Relaxed structures: NaScBi2O6

In NaScBi2O6, one Bi atom in 8 (site 1 of 2) was replaced by Sb or Te. All runs used one cell of 40 atoms, in which the atoms and the lattice relaxed.

NaScBi2O6 (R3), relaxed in BEEF-vdW (VASP):
{"group": "R3", "cell": {"a": 5.687, "c": 15.758}, "sites": [["Bi", "3a", 0, 0, 0.2734], ["Bi", "3a", 0, 0, 0.7858], ["Na", "3a", 0, 0, 0.9993], ["O", "9b", 0.0255, 0.6281, 0.056], ["O", "9b", 0.0453, 0.3517, 0.541], ["Sc", "3a", 0, 0, 0.4815]]}

Sb substituting for Bi (site 1 of 2) in NaScBi2O6 (R3), 1 in 8, relaxed in r2SCAN (our DFT code):
{"group": "R3", "cell": {"a": 11.143, "c": 15.502}, "sites": [["Bi", "3a", 0, 0, 0.2734], ["Bi", "9b", 0.0001, 0.4999, 0.2732], ["Bi", "9b", 0.0005, 0.4993, 0.786], ["Na", "3a", 0, 0, 0.9994], ["Na", "9b", 0.1683, 0.3378, 0.3332], ["O", "9b", 0.0055, 0.858, 0.8725], ["O", "9b", 0.0078, 0.3184, 0.2077], ["O", "9b", 0.0097, 0.8185, 0.207], ["O", "9b", 0.0291, 0.1669, 0.7277], ["O", "9b", 0.0318, 0.6774, 0.7214], ["O", "9b", 0.1453, 0.4649, 0.7215], ["O", "9b", 0.1554, 0.0189, 0.3886], ["O", "9b", 0.1779, 0.152, 0.5406], ["Sb", "3a", 0, 0, 0.7897], ["Sc", "3a", 0, 0, 0.4808], ["Sc", "9b", 0.0053, 0.5039, 0.4807]]}

Sb substituting for Bi (site 1 of 2) in NaScBi2O6 (R3), 1 in 8, relaxed in PBEsol (our DFT code):
{"group": "R3", "cell": {"a": 11.148, "c": 15.457}, "sites": [["Bi", "3a", 0, 0, 0.2737], ["Bi", "9b", 0.0006, 0.4994, 0.7859], ["Bi", "9b", 0.0008, 0.5003, 0.2737], ["Na", "3a", 0, 0, 0.9999], ["Na", "9b", 0.1681, 0.3373, 0.3343], ["O", "9b", 0.0061, 0.858, 0.8721], ["O", "9b", 0.0073, 0.3179, 0.2079], ["O", "9b", 0.0088, 0.8177, 0.2073], ["O", "9b", 0.0311, 0.1687, 0.7263], ["O", "9b", 0.0335, 0.6789, 0.7209], ["O", "9b", 0.1452, 0.4633, 0.7212], ["O", "9b", 0.154, 0.0193, 0.3881], ["O", "9b", 0.1772, 0.1512, 0.5409], ["Sb", "3a", 0, 0, 0.7889], ["Sc", "3a", 0, 0, 0.4813], ["Sc", "9b", 0.0053, 0.5039, 0.4812]]}

Sb substituting for Bi (site 1 of 2) in NaScBi2O6 (R3), 1 in 8, relaxed in BEEF-vdW (VASP):
{"group": "R3", "cell": {"a": 11.301, "c": 15.769}, "sites": [["Bi", "3a", 0, 0, 0.2729], ["Bi", "9b", 0.0005, 0.4999, 0.7856], ["Bi", "9b", 0.1669, 0.334, 0.6058], ["Na", "3a", 0, 0, 0.9997], ["Na", "9b", 0.1679, 0.3368, 0.3328], ["O", "9b", 0.0066, 0.8582, 0.8724], ["O", "9b", 0.0072, 0.3188, 0.2079], ["O", "9b", 0.0079, 0.818, 0.2071], ["O", "9b", 0.0283, 0.1672, 0.7283], ["O", "9b", 0.0318, 0.6792, 0.7218], ["O", "9b", 0.1465, 0.4651, 0.722], ["O", "9b", 0.1542, 0.0178, 0.3891], ["O", "9b", 0.1765, 0.1527, 0.5405], ["Sb", "3a", 0, 0, 0.7894], ["Sc", "3a", 0, 0, 0.4808], ["Sc", "9b", 0.0056, 0.5034, 0.4802]]}

Te substituting for Bi (site 1 of 2) in NaScBi2O6 (R3), 1 in 8, relaxed in r2SCAN (our DFT code):
{"group": "R3", "cell": {"a": 11.185, "c": 15.528}, "sites": [["Bi", "3a", 0, 0, 0.2761], ["Bi", "9b", 0.1664, 0.3341, 0.6051], ["Bi", "9b", 0.1665, 0.8319, 0.1184], ["Na", "3a", 0, 0, 0.0046], ["Na", "9b", 0.1674, 0.8311, 0.331], ["O", "9b", 0.0062, 0.8144, 0.2081], ["O", "9b", 0.0063, 0.8627, 0.8717], ["O", "9b", 0.0067, 0.3187, 0.2084], ["O", "9b", 0.0214, 0.1578, 0.7312], ["O", "9b", 0.0341, 0.6826, 0.7201], ["O", "9b", 0.1435, 0.4599, 0.7201], ["O", "9b", 0.1521, 0.0165, 0.3875], ["O", "9b", 0.1751, 0.1522, 0.5415], ["Sc", "3a", 0, 0, 0.4813], ["Sc", "9b", 0.0012, 0.5007, 0.4802], ["Te", "3a", 0, 0, 0.7921]]}

Te substituting for Bi (site 1 of 2) in NaScBi2O6 (R3), 1 in 8, relaxed in PBEsol (our DFT code):
{"group": "R3", "cell": {"a": 11.185, "c": 15.49}, "sites": [["Bi", "3a", 0, 0, 0.2759], ["Bi", "9b", 0.0002, 0.4994, 0.2723], ["Bi", "9b", 0.1666, 0.8322, 0.1185], ["Na", "3a", 0, 0, 0.0053], ["Na", "9b", 0.1668, 0.8312, 0.3321], ["O", "9b", 0.0056, 0.8143, 0.2083], ["O", "9b", 0.006, 0.3178, 0.2086], ["O", "9b", 0.0066, 0.8621, 0.8711], ["O", "9b", 0.0235, 0.1599, 0.7296], ["O", "9b", 0.0359, 0.6836, 0.7196], ["O", "9b", 0.1433, 0.4584, 0.7199], ["O", "9b", 0.1509, 0.0168, 0.3874], ["O", "9b", 0.1746, 0.1514, 0.5419], ["Sc", "3a", 0, 0, 0.4815], ["Sc", "9b", 0.0013, 0.5009, 0.4806], ["Te", "3a", 0, 0, 0.7911]]}

Te substituting for Bi (site 1 of 2) in NaScBi2O6 (R3), 1 in 8, relaxed in BEEF-vdW (VASP):
{"group": "R3", "cell": {"a": 11.343, "c": 15.804}, "sites": [["Bi", "3a", 0, 0, 0.2758], ["Bi", "9b", 0.1659, 0.8313, 0.118], ["Bi", "9b", 0.1671, 0.3354, 0.6044], ["Na", "3a", 0, 0, 0.0044], ["Na", "9b", 0.1682, 0.8307, 0.331], ["O", "9b", 0.0043, 0.8146, 0.2079], ["O", "9b", 0.0062, 0.3192, 0.2084], ["O", "9b", 0.008, 0.8631, 0.8718], ["O", "9b", 0.0207, 0.158, 0.7318], ["O", "9b", 0.0341, 0.6842, 0.7204], ["O", "9b", 0.1447, 0.4603, 0.7206], ["O", "9b", 0.151, 0.015, 0.3881], ["O", "9b", 0.1737, 0.1534, 0.5413], ["Sc", "3a", 0, 0, 0.4813], ["Sc", "9b", 0.0009, 0.4999, 0.4798], ["Te", "3a", 0, 0, 0.7919]]}
